Relaxed structures: Hf3SiO8

In Hf3SiO8, one Si atom in 4 was replaced by Ge, Sb or Bi. All runs used one cell of 48 atoms, in which the atoms and the lattice relaxed.

Hf3SiO8 (P-43m), relaxed in r2SCAN+D3(BJ):
{"group": "P-43m", "cell": {"a": 4.987}, "sites": [["Hf", "3c", 0, 0.5, 0.5], ["O", "4e", 0.1933, 0.1933, 0.1933], ["O", "4e", 0.3041, 0.3041, 0.6959], ["Si", "1a", 0, 0, 0]]}

Ge substituting for Si in Hf3SiO8 (P-43m), 1 in 4, relaxed in HSE06:
{"group": "I-43m", "cell": {"a": 10.013}, "sites": [["Ge", "2a", 0, 0, 0], ["Hf", "24g", 0.0013, 0.2501, 0.2501], ["O", "8c", 0.1025, 0.1025, 0.1025], ["O", "8c", 0.1493, 0.1493, 0.8507], ["O", "24g", 0.0959, 0.0959, 0.5971], ["O", "24g", 0.1506, 0.3468, 0.6532], ["Si", "6b", 0, 0, 0.5]]}

Ge substituting for Si in Hf3SiO8 (P-43m), 1 in 4, relaxed in PBEsol:
{"group": "I-43m", "cell": {"a": 9.992}, "sites": [["Ge", "2a", 0, 0, 0], ["Hf", "24g", 0.0013, 0.2501, 0.2501], ["O", "8c", 0.1034, 0.1034, 0.1034], ["O", "8c", 0.149, 0.149, 0.851], ["O", "24g", 0.0968, 0.0968, 0.5979], ["O", "24g", 0.1504, 0.3472, 0.6528], ["Si", "6b", 0, 0, 0.5]]}

Ge substituting for Si in Hf3SiO8 (P-43m), 1 in 4, relaxed in r2SCAN:
{"group": "I-43m", "cell": {"a": 10.017}, "sites": [["Ge", "2a", 0, 0, 0], ["Hf", "24g", 0.0013, 0.2501, 0.2501], ["O", "8c", 0.1026, 0.1026, 0.1026], ["O", "8c", 0.1494, 0.1494, 0.8506], ["O", "24g", 0.096, 0.096, 0.5972], ["O", "24g", 0.1507, 0.3467, 0.6533], ["Si", "6b", 0, 0, 0.5]]}

Ge substituting for Si in Hf3SiO8 (P-43m), 1 in 4, relaxed in r2SCAN+D3(BJ):
{"group": "I-43m", "cell": {"a": 9.994}, "sites": [["Ge", "2a", 0, 0, 0], ["Hf", "24g", 0.0013, 0.2501, 0.2501], ["O", "8c", 0.1027, 0.1027, 0.1027], ["O", "8c", 0.1492, 0.1492, 0.8508], ["O", "24g", 0.0961, 0.0961, 0.5973], ["O", "24g", 0.1506, 0.3468, 0.6532], ["Si", "6b", 0, 0, 0.5]]}

Sb substituting for Si in Hf3SiO8 (P-43m), 1 in 4, spin-polarized, relaxed in HSE06:
{"group": "I-43m", "cell": {"a": 10.073}, "sites": [["Hf", "24g", 0.0058, 0.2508, 0.2508], ["O", "8c", 0.1148, 0.1148, 0.1148], ["O", "8c", 0.1438, 0.1438, 0.8562], ["O", "24g", 0.0946, 0.0946, 0.5984], ["O", "24g", 0.1464, 0.3444, 0.6556], ["Sb", "2a", 0, 0, 0], ["Si", "6b", 0, 0, 0.5]]}

Sb substituting for Si in Hf3SiO8 (P-43m), 1 in 4, spin-polarized, relaxed in PBEsol:
{"group": "I-43m", "cell": {"a": 10.054}, "sites": [["Hf", "24g", 0.0056, 0.2508, 0.2508], ["O", "8c", 0.1156, 0.1156, 0.1156], ["O", "8c", 0.1438, 0.1438, 0.8562], ["O", "24g", 0.0955, 0.0955, 0.5993], ["O", "24g", 0.1461, 0.345, 0.655], ["Sb", "2a", 0, 0, 0], ["Si", "6b", 0, 0, 0.5]]}

Sb substituting for Si in Hf3SiO8 (P-43m), 1 in 4, spin-polarized, relaxed in r2SCAN:
{"group": "I-43m", "cell": {"a": 10.079}, "sites": [["Hf", "24g", 0.0058, 0.2508, 0.2508], ["O", "8c", 0.115, 0.115, 0.115], ["O", "8c", 0.1439, 0.1439, 0.8561], ["O", "24g", 0.0946, 0.0946, 0.5985], ["O", "24g", 0.1464, 0.3443, 0.6557], ["Sb", "2a", 0, 0, 0], ["Si", "6b", 0, 0, 0.5]]}

Sb substituting for Si in Hf3SiO8 (P-43m), 1 in 4, spin-polarized, relaxed in r2SCAN+D3(BJ):
{"group": "I-43m", "cell": {"a": 10.056}, "sites": [["Hf", "24g", 0.0057, 0.2508, 0.2508], ["O", "8c", 0.115, 0.115, 0.115], ["O", "8c", 0.144, 0.144, 0.856], ["O", "24g", 0.0948, 0.0948, 0.5986], ["O", "24g", 0.1463, 0.3445, 0.6555], ["Sb", "2a", 0, 0, 0], ["Si", "6b", 0, 0, 0.5]]}

Bi substituting for Si in Hf3SiO8 (P-43m), 1 in 4, spin-polarized, relaxed in HSE06:
{"group": "I-43m", "cell": {"a": 10.099}, "sites": [["Bi", "2a", 0, 0, 0], ["Hf", "24g", 0.0068, 0.2514, 0.2514], ["O", "8c", 0.1184, 0.1184, 0.1184], ["O", "8c", 0.1439, 0.1439, 0.8561], ["O", "24g", 0.0944, 0.0944, 0.5983], ["O", "24g", 0.1453, 0.3441, 0.6559], ["Si", "6b", 0, 0, 0.5]]}

Bi substituting for Si in Hf3SiO8 (P-43m), 1 in 4, spin-polarized, relaxed in PBEsol:
{"group": "I-43m", "cell": {"a": 10.08}, "sites": [["Bi", "2a", 0, 0, 0], ["Hf", "24g", 0.0067, 0.2514, 0.2514], ["O", "8c", 0.1193, 0.1193, 0.1193], ["O", "8c", 0.1442, 0.1442, 0.8558], ["O", "24g", 0.0953, 0.0953, 0.5992], ["O", "24g", 0.145, 0.3448, 0.6552], ["Si", "6b", 0, 0, 0.5]]}

Bi substituting for Si in Hf3SiO8 (P-43m), 1 in 4, spin-polarized, relaxed in r2SCAN:
{"group": "I-43m", "cell": {"a": 10.107}, "sites": [["Bi", "2a", 0, 0, 0], ["Hf", "24g", 0.0069, 0.2514, 0.2514], ["O", "8c", 0.1188, 0.1188, 0.1188], ["O", "8c", 0.1441, 0.1441, 0.8559], ["O", "24g", 0.0944, 0.0944, 0.5984], ["O", "24g", 0.1452, 0.344, 0.656], ["Si", "6b", 0, 0, 0.5]]}

Bi substituting for Si in Hf3SiO8 (P-43m), 1 in 4, spin-polarized, relaxed in r2SCAN+D3(BJ):
{"group": "I-43m", "cell": {"a": 10.083}, "sites": [["Bi", "2a", 0, 0, 0], ["Hf", "24g", 0.0068, 0.2514, 0.2514], ["O", "8c", 0.1188, 0.1188, 0.1188], ["O", "8c", 0.1441, 0.1441, 0.8559], ["O", "24g", 0.0945, 0.0945, 0.5985], ["O", "24g", 0.1451, 0.3442, 0.6558], ["Si", "6b", 0, 0, 0.5]]}
